Relaxed structures: Ge2SiN4

One point defect at a time was put into Ge2SiN4: N vacancy (site 5 of 8); N vacancy (site 6 of 8); Ge interstitial. The perfect cell has 28 atoms. Its lattice was held, and the atoms relaxed.

A neutral N vacancy (site 5 of 8) in Ge2SiN4 (Pm), 28-atom cell, spin-polarized, relaxed in PBEsol (Quantum ESPRESSO):
27
Lattice="0 -6.0493 0 7.908 0 -0.0006 -3.9545 3.0246 6.8559" pbc="T T T"
N 2.422 -1.512 0.106
Ge 2.499 -3.171 1.016
Ge 2.499 0.147 1.016
Ge 5.611 -3.044 1.73
Ge 5.611 0.019 1.73
N 6.591 -4.537 2.101
N 1.05 -3.04 2.324
N 3.909 -2.998 2.305
N 1.05 0.015 2.324
N 3.909 -0.026 2.305
N -1.407 -1.512 2.48
Si 0.269 -4.537 2.823
Si 0.429 -1.512 2.832
Ge 3.685 -3.032 4.102
Ge 3.685 0.007 4.102
Si -1.645 -1.512 4.393
N 0.048 -1.512 4.546
N -0.047 1.512 4.542
N -2.442 -3.022 4.718
N 2.86 -1.512 4.676
N -2.442 -0.003 4.718
N 2.879 1.512 4.716
Si -1.643 1.512 5.246
Ge 1.345 1.512 5.723
Ge 1.407 -1.512 5.776
N 1.438 -3.044 6.763
N 1.438 0.02 6.763

A neutral Ge interstitial in Ge2SiN4 (Pm), 28-atom cell, relaxed in PBEsol (Quantum ESPRESSO):
29
Lattice="0 -6.0493 0 7.908 0 -0.0006 -3.9545 3.0246 6.8559" pbc="T T T"
Ge 2.435 -3.107 0.9
Ge 2.531 -0.083 1.091
Ge 5.555 -0.083 1.636
Ge 5.499 -3.107 1.669
N 0.79 -3.107 1.837
N 6.463 -4.621 2.074
N 6.463 -1.593 2.074
N 3.748 -3.107 2.199
N 1.021 -0.083 2.212
N 3.871 -0.083 2.351
Si 0.205 -4.605 2.628
Si 0.205 -1.609 2.628
Ge 2.663 -3.107 3.692
Ge 3.856 -0.083 4.214
N 0.059 -1.604 4.37
N 0.059 1.439 4.37
N -2.369 -3.107 4.703
N -2.281 -0.083 4.664
N 3.135 -1.598 4.981
N 3.135 1.433 4.981
Si -1.531 -1.628 5.05
Si -1.531 1.463 5.05
Ge 1.375 -1.573 5.656
Ge 1.375 1.408 5.656
Ge 4.111 -3.107 6.124
N 1.205 -0.083 6.691
N 1.266 2.942 6.669
N -1.481 -1.639 6.812
N -1.481 1.473 6.812
